Relaxed structures: W6Mo

Films of W6Mo with (11-20) faces were cut to different thicknesses. Each has the bulk's composition, and bare surfaces. Indices refer to the conventional cell of the ordered crystal (R-3). On the cubic axes of the simpler crystal in which Mo and W aren't told apart, (11-20) is of the type {321}. The in-plane lattice was held at the bulk's, and all atoms relaxed.

The (11-20) surface of W6Mo (R-3), 6.0 Å film, relaxed in PBE (Quantum ESPRESSO):
7
Lattice="2.751 0 0 -0.917 6.8751 0 0 0 18.1029" pbc="T T F"
W 1.76 3.854 6.652
W -0.096 1.456 7.484
W -0.009 5.89 8.153
Mo 0.917 3.438 9.051
W 1.843 0.985 9.949
W 1.93 5.419 10.619
W 0.074 3.021 11.451

The (11-20) surface of W6Mo (R-3), 11.9 Å film, relaxed in PBE (Quantum ESPRESSO):
14
Lattice="2.751 0 0 -0.917 6.8751 0 0 0 24.0575" pbc="T T F"
W 1.75 3.872 6.695
W -0.048 1.463 7.443
W 0.022 5.907 8.16
Mo 0.931 3.44 9.048
W 1.852 0.982 9.895
W 1.86 5.403 10.736
W 0.001 2.952 11.614
W 0.916 0.486 12.444
W 0.891 4.91 13.322
W 1.816 2.456 14.162
Mo 1.82 6.872 15.009
W -0.022 4.406 15.897
W 0.965 1.974 16.614
W 1.001 6.441 17.362

The (11-20) surface of W6Mo (R-3), 17.9 Å film, relaxed in PBE (Quantum ESPRESSO):
21
Lattice="2.751 0 0 -0.917 6.8751 0 0 0 30.012" pbc="T T F"
W 1.724 3.867 6.7
W -0.06 1.459 7.442
W 0.016 5.911 8.154
Mo 0.92 3.441 9.048
W 1.845 0.979 9.893
W 1.849 5.402 10.739
W -0.006 2.944 11.619
W 0.911 0.486 12.46
W 0.916 4.914 13.304
W 1.836 2.455 14.155
Mo 0 0 15.006
W -0.002 4.42 15.857
W 0.918 1.961 16.708
W 0.923 6.389 17.552
W 1.84 3.931 18.393
W -0.015 1.473 19.273
W -0.011 5.896 20.119
Mo 0.914 3.434 20.964
W 1.818 0.965 21.858
W 1.894 5.416 22.57
W 0.11 3.008 23.313
